Relaxed structures: WO3

Biaxial strain was applied to WO3 in the (11-20) plane. Positive strain is tensile. The atoms and the rest of the lattice relaxed, so that the only stress is the imposed one.

WO3 (P6/mmm), relaxed in HSE06 (VASP):
{"group": "P6/mmm", "cell": {"a": 7.37, "c": 3.79}, "sites": [["O", "3g", 0, 0.5, 0.5], ["O", "6l", 0.2143, 0.4286, 0], ["W", "3f", 0, 0.5, 0]]}

WO3 (P6/mmm), relaxed in LDA (SIESTA):
{"group": "P6/mmm", "cell": {"a": 7.346, "c": 3.778}, "sites": [["O", "3g", 0, 0.5, 0.5], ["O", "6l", 0.2143, 0.4286, 0], ["W", "3f", 0, 0.5, 0]]}

WO3 (P6/mmm), -1% biaxial strain in the (11-20) plane, relaxed in HSE06 (VASP):
{"group": "Cmmm", "cell": {"a": 7.394, "b": 12.637, "c": 3.752}, "sites": [["O", "2c", 0, 0.5, 0.5], ["O", "4f", 0.25, 0.25, 0.5], ["O", "4i", 0, 0.2143, 0], ["O", "8p", 0.1796, 0.3936, 0], ["W", "2b", 0, 0.5, 0], ["W", "4e", 0.25, 0.25, 0]]}

WO3 (P6/mmm), -1% biaxial strain in the (11-20) plane, relaxed in PBEsol (VASP):
{"group": "Cmmm", "cell": {"a": 7.432, "b": 12.702, "c": 3.77}, "sites": [["O", "2c", 0, 0.5, 0.5], ["O", "4f", 0.25, 0.25, 0.5], ["O", "4i", 0, 0.2145, 0], ["O", "8p", 0.1793, 0.3935, 0], ["W", "2b", 0, 0.5, 0], ["W", "4e", 0.25, 0.25, 0]]}

WO3 (P6/mmm), -1% biaxial strain in the (11-20) plane, relaxed in r2SCAN (VASP):
{"group": "Cmmm", "cell": {"a": 7.429, "b": 12.696, "c": 3.77}, "sites": [["O", "2c", 0, 0.5, 0.5], ["O", "4f", 0.25, 0.25, 0.5], ["O", "4i", 0, 0.2141, 0], ["O", "8p", 0.1798, 0.3937, 0], ["W", "2b", 0, 0.5, 0], ["W", "4e", 0.25, 0.25, 0]]}

WO3 (P6/mmm), -1% biaxial strain in the (11-20) plane, relaxed in LDA (SIESTA):
{"group": "Cmmm", "cell": {"a": 7.37, "b": 12.596, "c": 3.74}, "sites": [["O", "2c", 0, 0.5, 0.5], ["O", "4f", 0.25, 0.25, 0.5], ["O", "4i", 0, 0.2143, 0], ["O", "8p", 0.1798, 0.3937, 0], ["W", "2b", 0, 0.5, 0], ["W", "4e", 0.25, 0.25, 0]]}

WO3 (P6/mmm), +1% biaxial strain in the (11-20) plane, relaxed in HSE06 (VASP):
{"group": "Cmmm", "cell": {"a": 7.346, "b": 12.892, "c": 3.828}, "sites": [["O", "2c", 0, 0.5, 0.5], ["O", "4f", 0.25, 0.25, 0.5], ["O", "4i", 0, 0.2144, 0], ["O", "8p", 0.1776, 0.3921, 0], ["W", "2b", 0, 0.5, 0], ["W", "4e", 0.25, 0.25, 0]]}

WO3 (P6/mmm), +1% biaxial strain in the (11-20) plane, relaxed in PBEsol (VASP):
{"group": "Cmmm", "cell": {"a": 7.385, "b": 12.958, "c": 3.846}, "sites": [["O", "2c", 0, 0.5, 0.5], ["O", "4f", 0.25, 0.25, 0.5], ["O", "4i", 0, 0.2146, 0], ["O", "8p", 0.1772, 0.392, 0], ["W", "2b", 0, 0.5, 0], ["W", "4e", 0.25, 0.25, 0]]}

WO3 (P6/mmm), +1% biaxial strain in the (11-20) plane, relaxed in r2SCAN (VASP):
{"group": "Cmmm", "cell": {"a": 7.381, "b": 12.953, "c": 3.846}, "sites": [["O", "2c", 0, 0.5, 0.5], ["O", "4f", 0.25, 0.25, 0.5], ["O", "4i", 0, 0.2143, 0], ["O", "8p", 0.1778, 0.3922, 0], ["W", "2b", 0, 0.5, 0], ["W", "4e", 0.25, 0.25, 0]]}

WO3 (P6/mmm), +1% biaxial strain in the (11-20) plane, relaxed in LDA (SIESTA):
{"group": "Cmmm", "cell": {"a": 7.323, "b": 12.85, "c": 3.816}, "sites": [["O", "2c", 0, 0.5, 0.5], ["O", "4f", 0.25, 0.25, 0.5], ["O", "4i", 0, 0.2143, 0], ["O", "8p", 0.1774, 0.3921, 0], ["W", "2b", 0, 0.5, 0], ["W", "4e", 0.25, 0.25, 0]]}

WO3 (P6/mmm), +2% biaxial strain in the (11-20) plane, relaxed in HSE06 (VASP):
{"group": "Cmmm", "cell": {"a": 7.324, "b": 13.02, "c": 3.866}, "sites": [["O", "2c", 0, 0.5, 0.5], ["O", "4f", 0.25, 0.25, 0.5], ["O", "4i", 0, 0.2145, 0], ["O", "8p", 0.1767, 0.3915, 0], ["W", "2b", 0, 0.5, 0], ["W", "4e", 0.25, 0.25, 0]]}

WO3 (P6/mmm), +2% biaxial strain in the (11-20) plane, relaxed in PBEsol (VASP):
{"group": "Cmmm", "cell": {"a": 7.363, "b": 13.087, "c": 3.884}, "sites": [["O", "2c", 0, 0.5, 0.5], ["O", "4f", 0.25, 0.25, 0.5], ["O", "4i", 0, 0.2147, 0], ["O", "8p", 0.1762, 0.3913, 0], ["W", "2b", 0, 0.5, 0], ["W", "4e", 0.25, 0.25, 0]]}

WO3 (P6/mmm), +2% biaxial strain in the (11-20) plane, relaxed in r2SCAN (VASP):
{"group": "Cmmm", "cell": {"a": 7.358, "b": 13.081, "c": 3.884}, "sites": [["O", "2c", 0, 0.5, 0.5], ["O", "4f", 0.25, 0.25, 0.5], ["O", "4i", 0, 0.2144, 0], ["O", "8p", 0.1769, 0.3916, 0], ["W", "2b", 0, 0.5, 0], ["W", "4e", 0.25, 0.25, 0]]}

WO3 (P6/mmm), +2% biaxial strain in the (11-20) plane, relaxed in LDA (SIESTA):
{"group": "Cmmm", "cell": {"a": 7.301, "b": 12.977, "c": 3.854}, "sites": [["O", "2c", 0, 0.5, 0.5], ["O", "4f", 0.25, 0.25, 0.5], ["O", "4i", 0, 0.2143, 0], ["O", "8p", 0.1763, 0.3913, 0], ["W", "2b", 0, 0.5, 0], ["W", "4e", 0.25, 0.25, 0]]}

WO3 (P6/mmm), +2% biaxial strain in the (11-20) plane, other dimensions held, relaxed in HSE06 (VASP):
{"group": "Cmmm", "cell": {"a": 7.37, "b": 13.02, "c": 3.866}, "sites": [["O", "2c", 0, 0.5, 0.5], ["O", "4f", 0.25, 0.25, 0.5], ["O", "4i", 0, 0.2153, 0], ["O", "8p", 0.1761, 0.3915, 0], ["W", "2b", 0, 0.5, 0], ["W", "4e", 0.25, 0.25, 0]]}

WO3 (P6/mmm), +2% biaxial strain in the (11-20) plane, other dimensions held, relaxed in PBEsol (VASP):
{"group": "Cmmm", "cell": {"a": 7.407, "b": 13.087, "c": 3.884}, "sites": [["O", "2c", 0, 0.5, 0.5], ["O", "4f", 0.25, 0.25, 0.5], ["O", "4i", 0, 0.2155, 0], ["O", "8p", 0.1756, 0.3913, 0], ["W", "2b", 0, 0.5, 0], ["W", "4e", 0.25, 0.25, 0]]}

WO3 (P6/mmm), +2% biaxial strain in the (11-20) plane, other dimensions held, relaxed in r2SCAN (VASP):
{"group": "Cmmm", "cell": {"a": 7.404, "b": 13.081, "c": 3.884}, "sites": [["O", "2c", 0, 0.5, 0.5], ["O", "4f", 0.25, 0.25, 0.5], ["O", "4i", 0, 0.2152, 0], ["O", "8p", 0.1763, 0.3915, 0], ["W", "2b", 0, 0.5, 0], ["W", "4e", 0.25, 0.25, 0]]}

WO3 (P6/mmm), +2% biaxial strain in the (11-20) plane, other dimensions held, relaxed in LDA (SIESTA):
{"group": "Cmmm", "cell": {"a": 7.346, "b": 12.977, "c": 3.854}, "sites": [["O", "2c", 0, 0.5, 0.5], ["O", "4f", 0.25, 0.25, 0.5], ["O", "4i", 0, 0.2152, 0], ["O", "8p", 0.1757, 0.3913, 0], ["W", "2b", 0, 0.5, 0], ["W", "4e", 0.25, 0.25, 0]]}
